Relaxed structures: Al2TiO5

Hydrostatic pressure was applied to Al2TiO5. The atoms and the lattice relaxed at each pressure.

Al2TiO5 (Pnnm), unstable to distortion according to a learned potential, relaxed in r2SCAN (VASP):
{"group": "Pnnm", "cell": {"a": 7.827, "b": 8.206, "c": 5.823}, "sites": [["Al", "4e", 0, 0, 0.2481], ["Al", "4g", 0.1301, 0.3648, 0], ["O", "4g", 0.0613, 0.1417, 0], ["O", "4g", 0.0669, 0.1378, 0.5], ["O", "4g", 0.0976, 0.5953, 0], ["O", "8h", 0.2252, 0.8853, 0.2612], ["Ti", "4g", 0.2415, 0.7634, 0]]}

Al2TiO5 (Pnnm), at 5 GPa, relaxed in r2SCAN (VASP):
{"group": "Pnnm", "cell": {"a": 7.731, "b": 8.114, "c": 5.779}, "sites": [["Al", "4e", 0, 0, 0.2483], ["Al", "4g", 0.1301, 0.3646, 0], ["O", "4g", 0.0632, 0.1407, 0.5], ["O", "4g", 0.0636, 0.1417, 0], ["O", "4g", 0.0987, 0.5957, 0], ["O", "8h", 0.2249, 0.8882, 0.2612], ["Ti", "4g", 0.243, 0.7655, 0]]}

Al2TiO5 (Pnnm), at 5 GPa, relaxed in PBEsol (VASP):
{"group": "Pnnm", "cell": {"a": 7.73, "b": 8.116, "c": 5.789}, "sites": [["Al", "4e", 0, 0, 0.2481], ["Al", "4g", 0.1301, 0.3641, 0], ["O", "4g", 0.0634, 0.1415, 0.5], ["O", "4g", 0.0635, 0.1418, 0], ["O", "4g", 0.0996, 0.5955, 0], ["O", "8h", 0.2244, 0.8879, 0.2607], ["Ti", "4g", 0.2431, 0.7657, 0]]}

Al2TiO5 (Pnnm), at 10 GPa, relaxed in r2SCAN (VASP):
{"group": "Pnnm", "cell": {"a": 7.648, "b": 8.036, "c": 5.737}, "sites": [["Al", "4e", 0, 0, 0.2483], ["Al", "4g", 0.1299, 0.3644, 0], ["O", "4g", 0.0596, 0.1433, 0.5], ["O", "4g", 0.0657, 0.1416, 0], ["O", "4g", 0.0997, 0.5962, 0], ["O", "8h", 0.2252, 0.8908, 0.261], ["Ti", "4g", 0.2447, 0.7671, 0]]}

Al2TiO5 (Pnnm), at 10 GPa, relaxed in PBEsol (VASP):
{"group": "Pnnm", "cell": {"a": 7.642, "b": 8.036, "c": 5.745}, "sites": [["Al", "4e", 0, 0, 0.2482], ["Al", "4g", 0.1299, 0.3639, 0], ["O", "4g", 0.0594, 0.1441, 0.5], ["O", "4g", 0.0656, 0.1416, 0], ["O", "4g", 0.1007, 0.596, 0], ["O", "8h", 0.2248, 0.8907, 0.2604], ["Ti", "4g", 0.245, 0.7675, 0]]}

Al2TiO5 (Pnnm), at 20 GPa, relaxed in r2SCAN (VASP):
{"group": "Pnnm", "cell": {"a": 7.506, "b": 7.904, "c": 5.661}, "sites": [["Al", "4e", 0, 0, 0.2482], ["Al", "4g", 0.1295, 0.3642, 0], ["O", "4g", 0.0525, 0.1476, 0.5], ["O", "4g", 0.0692, 0.1414, 0], ["O", "4g", 0.1014, 0.5973, 0], ["O", "8h", 0.2264, 0.8956, 0.2601], ["Ti", "4g", 0.2482, 0.7697, 0]]}

Al2TiO5 (Pnnm), at 20 GPa, relaxed in PBEsol (VASP):
{"group": "Pnnm", "cell": {"a": 7.49, "b": 7.903, "c": 5.665}, "sites": [["Al", "4e", 0, 0, 0.2481], ["Al", "4g", 0.1293, 0.3636, 0], ["O", "4g", 0.0515, 0.1487, 0.5], ["O", "4g", 0.0693, 0.1412, 0], ["O", "4g", 0.1027, 0.5972, 0], ["O", "8h", 0.2265, 0.896, 0.2593], ["Ti", "4g", 0.2489, 0.7702, 0]]}
